Computed properties of InGa3TeSe3 (Cm)

The starting structure is that of GaSe (R3m), with 1/4 of the Se replaced by Te and 1/4 of the Ga replaced by In in one ordered arrangement.

Method
Structure relaxed by HSE06+D3 in the program VASP. Relaxed separately: r2SCAN+D3(BJ) (our DFT code) and the machine-learned potential MACE-MPA-0+D3(BJ).

Computing times, on virtual CPUs of a shared AMD EPYC server
Method | k-points | One run
HSE06+D3 (VASP) | 4×3×2 | not given
r2SCAN+D3(BJ) (our DFT code) | 7×4×3 | 2.3 min on 1 CPU
SCAN+rVV10 (VASP) | 7×4×3 | not given
r2SCAN+D4 (our DFT code) | 7×4×3 | 66 s on 1 CPU
HISS (our DFT code) | 4×3×2 | 2.7 min on 1 CPU
MACE-MPA-0+D3(BJ) | n/a | under 1 s on 1 CPU
One run is the wall time to compute the 8-atom cell from scratch, at fixed geometry with those k-points, plus any analysis of its bands, orbitals and charges, which differs between methods. Semilocal runs correct the energies, forces and stresses of HSE06+D3 (VASP) and HISS (our DFT code) for a coarse k-mesh, and a single run's time leaves them out.

Spin-orbit coupling is left out of the properties listed below, though the crystal holds Te. HSE06+D3 (VASP): In tests on layered crystals, this functional mostly had a layer's own lattice within 1%, but put the layers 2 to 3% too far apart. The HSE06+D3 k-mesh is coarse, which can put its gap about 0.05 eV off.

Structure
The crystal is monoclinic, Cm (No. 8), with a = 17.170 Å, b = 3.892 Å, c = 6.752 Å, β = 97.6°. Its sites are Ga 2a (0.9265, 0, 0.973), 2a (0.4172, 0, 0.474), 2a (0.0724, 0, 0.023); Se 2a (0.8548, 0, 0.622), 2a (0.3600, 0, 0.115), 2a (0.6371, 0, 0.201); In 2a (0.5693, 0, 0.525); Te 2a (0.1606, 0, 0.734).

Stability
At 0 K, rVV10 in our DFT code finds no imaginary vibration at the zone centre.

Properties
Property | Method and value
Band gap (eV) | HSE06+D3 gives 1.37, r2SCAN+D3(BJ) gives 0.95
Formation energy (eV/atom) | r2SCAN+D3(BJ) gives −0.568, MACE-MPA-0+D3(BJ) gives −0.484
Volume per atom (Å³) | HSE06+D3 gives 27.95, r2SCAN+D3(BJ) gives 27.47, MACE-MPA-0+D3(BJ) gives 26.86
Bulk modulus (GPa) | MACE-MPA-0+D3(BJ) gives 32
Harmonic-mean electron mass (m_e) | r2SCAN+D3(BJ) gives 0.146
Harmonic-mean hole mass (m_e) | r2SCAN+D3(BJ) gives 0.29

rVV10 in our DFT code disagrees on the band gap, giving 0.12 eV. Local-orbital LDA in the program CP2K disagrees on the band gap, giving 0.41 eV.